Relaxed structures: TaNb3O8

In TaNb3O8, one O atom in 16 (site 2 of 3) was replaced by N or Cl. All runs used one cell of 24 atoms, in which the atoms and the lattice relaxed.

TaNb3O8 (Cmmm), relaxed in PBE (VASP):
{"group": "Cmmm", "cell": {"a": 6.985, "b": 7.019, "c": 5.875}, "sites": [["Nb", "2b", 0, 0.5, 0], ["Nb", "4k", 0, 0, 0.2371], ["O", "4i", 0, 0.2168, 0], ["O", "4j", 0, 0.2102, 0.5], ["O", "8o", 0.2091, 0.5, 0.2563], ["Ta", "2c", 0, 0.5, 0.5]]}

N substituting for O (site 2 of 3) in TaNb3O8 (Cmmm), 1 in 16, relaxed in PBE (VASP):
{"group": "Imm2", "cell": {"a": 6.926, "b": 11.968, "c": 6.962}, "sites": [["N", "2a", 0, 0, 0.2058], ["Nb", "2a", 0, 0, 0.4879], ["Nb", "2b", 0, 0.5, 0.4983], ["Nb", "4d", 0, 0.1226, 0.0043], ["Nb", "4d", 0, 0.3859, 0.9987], ["O", "2a", 0, 0, 0.798], ["O", "2b", 0, 0.5, 0.2154], ["O", "2b", 0, 0.5, 0.7804], ["O", "4d", 0, 0.2489, 0.2069], ["O", "4d", 0, 0.2526, 0.7916], ["O", "8e", 0.2012, 0.3736, 0.4942], ["O", "8e", 0.2087, 0.131, 0.5075], ["Ta", "4d", 0, 0.2459, 0.502]]}

Cl substituting for O (site 2 of 3) in TaNb3O8 (Cmmm), 1 in 16, relaxed in PBE (VASP):
{"group": "Imm2", "cell": {"a": 6.82, "b": 12.125, "c": 7.239}, "sites": [["Cl", "2a", 0, 0, 0.2123], ["Nb", "2a", 0, 0, 0.5677], ["Nb", "2b", 0, 0.5, 0.49], ["Nb", "4d", 0, 0.1572, 0.991], ["Nb", "4d", 0, 0.3715, 0.9931], ["O", "2a", 0, 0, 0.8209], ["O", "2b", 0, 0.5, 0.2048], ["O", "2b", 0, 0.5, 0.7849], ["O", "4d", 0, 0.2557, 0.2181], ["O", "4d", 0, 0.262, 0.7685], ["O", "8e", 0.1952, 0.1205, 0.5093], ["O", "8e", 0.2075, 0.3757, 0.4891], ["Ta", "4d", 0, 0.2546, 0.4922]]}
